Tetragonal Cu2LaYS4 from first principles

This crystal was modelled from LiLuS2 (I41/amd) by replacing 50% of the Lu by Y in an ordered pattern, then replacing Lu by La, then replacing Li by Cu.

VASP relaxed the cell in HSE06, with PBE PAW potentials (S, Cu, Y_sv, La), a 520 eV cutoff, Gaussian smearing of 0.02 eV, 25% exact exchange screened at 0.2 1/Å, and energies, forces and stresses corrected to twice the k-points along each axis by r2SCAN's change. That geometry also served for PBEsol+SOC (GPAW). A copy was also relaxed with r2SCAN (VASP).

Computing times, on virtual CPUs of a shared Intel Xeon server
Method | k-points | One run
HSE06 (VASP) | 3×3×3 | not given
r2SCAN (VASP) | 6×6×6 | not given
PBEsol+SOC (GPAW) | 6×6×6 | 4 min on 2 CPUs
revTPSS (VASP) | 6×6×6 | not given
One run is the wall time to compute the 8-atom cell from scratch, at fixed geometry with those k-points, plus any analysis of its bands, orbitals and charges, which differs between methods. Semilocal runs correct the energies, forces and stresses of HSE06 (VASP) for a coarse k-mesh, and a single run's time leaves them out.

A machine-learned potential finds that this structure, once disturbed, distorts and gains at least 148 meV per atom. The formation energy's elemental references include the S8 molecule. The HSE06 k-mesh is coarse, which can put its gap about 0.05 eV off.

The crystal is tetragonal (I-4m2). Its primitive cell in JSON:
{"lattice_angstrom": [[-2.7922, 2.7922, 5.3195], [2.7922, -2.7922, 5.3195], [2.7922, 2.7922, -5.3195]], "species": ["Cu", "Cu", "S", "S", "S", "S", "Y", "La"], "fractional": [[0.25, 0.75, 0.5], [0.5, 0.5, 0.0], [0.7476, 0.7476, 0.0], [0.0168, 0.5168, 0.5], [0.4832, 0.9832, 0.5], [0.2524, 0.2524, 0.0], [0.0, 0.0, 0.0], [0.75, 0.25, 0.5]]}

At 0 K, PBEsol in the program VASP finds it unstable, with imaginary vibration at the zone centre (down to 144i cm⁻¹).

Method | Band gap (eV) | Formation energy (eV/atom) | Volume per atom (Å³) | Harmonic-mean electron mass (m_e)
HSE06 | 1.57 | −1.408 | 20.74 | n/a
r2SCAN | 0.65 | −1.417 | 20.56 | 1.018
PBEsol+SOC | 0.55 | n/a | n/a | n/a

In HSE06 the gap is indirect.